Computed properties of Ba3SrCu2O6 (C2)

This crystal was modelled from Ba2CuO3 (Immm) by replacing 25% of the Ba by Sr in an ordered pattern.

r2SCAN: meta-GGA DFT (VASP), gave the structure
PBEsol: plane-wave DFT (VASP), relaxed for itself
MACE-MPA-0: machine-learned potential, relaxed for itself

Computing times, on virtual CPUs of a shared Intel Xeon server
Method | k-points | One run
r2SCAN (VASP) | 6×6×6 | not given
PBEsol (VASP) | 6×6×6 | not given
MACE-MPA-0 | n/a | under 1 s on 1 CPU
PBEsol+DMFT (w2dynamics) | 6×6×6 | 22 min on 8 CPUs
One run is the wall time to compute the 12-atom cell from scratch, at fixed geometry with those k-points, plus any analysis of its bands, orbitals and charges, which differs between methods. DMFT's k-points and times are for primitive cells, which can have fewer atoms, and one run covers its bands and all the iterations of its loop.

A review of the runs doubts the band gap from PBEsol (VASP), r2SCAN (VASP) and HSE06 (VASP), as a missing or small moment may come from starting with too little spin, or none.

The crystal is monoclinic (C2). Its primitive cell in extended XYZ format, in Å:
12
Lattice="3.7282 4.1197 0 -3.7234 4.1153 0 -1.8641 -2.0599 6.4471" pbc="T T T"
O -1.935 -0.117 6.403
O -1.789 4.232 6.403
O 0.002 4.117 1.981
O 0 0 1.88
O 1.864 2.06 4.502
O -1.862 2.058 4.58
Cu 1.864 2.06 6.415
Cu 0.002 4.117 0.036
Sr 0.002 4.117 4.604
Ba 0 0 4.553
Ba 1.864 2.06 1.866
Ba -1.862 2.058 1.906

Method | Band gap (eV) | Formation energy (eV/atom) | Volume per atom (Å³) | Bulk modulus (GPa)
r2SCAN | 0.17 | −2.236 | 16.48 | n/a
PBEsol | 0.02 | −2.097 | 16.03 | n/a
MACE-MPA-0 | n/a | −2.091 | 16.92 | 86

The r2SCAN gap is so narrow that the bands may be crossed or inverted. The hybrid HSE06 in the program VASP has no result, as it failed a test of convergence. Dynamical mean-field theory (PBEsol+DMFT in w2dynamics; U = 9.4 eV and J = 0.98 eV on Cu d; a static U of 8 eV on O p) describes the paramagnet at 600 K. Such results depend on U and J, and a gap is typically 0.6 eV off. The paramagnet is an insulator, whose states are 24% Cu d just below the gap and 35% just above. It has a gap of about 1.1 eV and no large unscreened d moment. These are doubtful, since the loop parted the Cu sites' d counts by 0.6 electrons, which may be an artefact of its fixed density.

At 0 K, MACE-MPA-0 finds no imaginary vibration in a supercell of 48 atoms. Its r2SCAN energy of mixing from Ba2CuO3 and Sr2CuO3 in the Immm structure is +15 meV/atom.